Relaxed structures: Hf2Ti2CN3

Biaxial strain was applied to Hf2Ti2CN3 in the (0001) plane. Positive strain is tensile. The atoms and the rest of the lattice relaxed, so that the only stress is the imposed one.

Hf2Ti2CN3 (R3m), -1% biaxial strain in the (0001) plane, relaxed in PBE (Quantum ESPRESSO):
{"group": "R3m", "cell": {"a": 3.112, "c": 30.777}, "sites": [["C", "3a", 0, 0, 0.3773], ["Hf", "3a", 0, 0, 0.0002], ["Hf", "3a", 0, 0, 0.5005], ["N", "3a", 0, 0, 0.1248], ["N", "3a", 0, 0, 0.6222], ["N", "3a", 0, 0, 0.8765], ["Ti", "3a", 0, 0, 0.2492], ["Ti", "3a", 0, 0, 0.7493]]}

Hf2Ti2CN3 (R3m), +1% biaxial strain in the (0001) plane, relaxed in PBE (Quantum ESPRESSO):
{"group": "R3m", "cell": {"a": 3.175, "c": 30.392}, "sites": [["C", "3a", 0, 0, 0.3772], ["Hf", "3a", 0, 0, 0.0001], ["Hf", "3a", 0, 0, 0.5005], ["N", "3a", 0, 0, 0.1252], ["N", "3a", 0, 0, 0.6223], ["N", "3a", 0, 0, 0.8762], ["Ti", "3a", 0, 0, 0.2493], ["Ti", "3a", 0, 0, 0.7493]]}

Hf2Ti2CN3 (R3m), +2% biaxial strain in the (0001) plane, relaxed in PBE (Quantum ESPRESSO):
{"group": "R3m", "cell": {"a": 3.206, "c": 30.209}, "sites": [["C", "3a", 0, 0, 0.3771], ["Hf", "3a", 0, 0, 0], ["Hf", "3a", 0, 0, 0.5005], ["N", "3a", 0, 0, 0.1253], ["N", "3a", 0, 0, 0.6223], ["N", "3a", 0, 0, 0.8761], ["Ti", "3a", 0, 0, 0.2494], ["Ti", "3a", 0, 0, 0.7493]]}

Hf2Ti2CN3 (R3m), +2% biaxial strain in the (0001) plane, other dimensions held, relaxed in PBE (Quantum ESPRESSO):
{"group": "R3m", "cell": {"a": 3.206, "c": 30.581}, "sites": [["C", "3a", 0, 0, 0.377], ["Hf", "3a", 0, 0, 0.0001], ["Hf", "3a", 0, 0, 0.5005], ["N", "3a", 0, 0, 0.1255], ["N", "3a", 0, 0, 0.6224], ["N", "3a", 0, 0, 0.876], ["Ti", "3a", 0, 0, 0.2493], ["Ti", "3a", 0, 0, 0.7492]]}
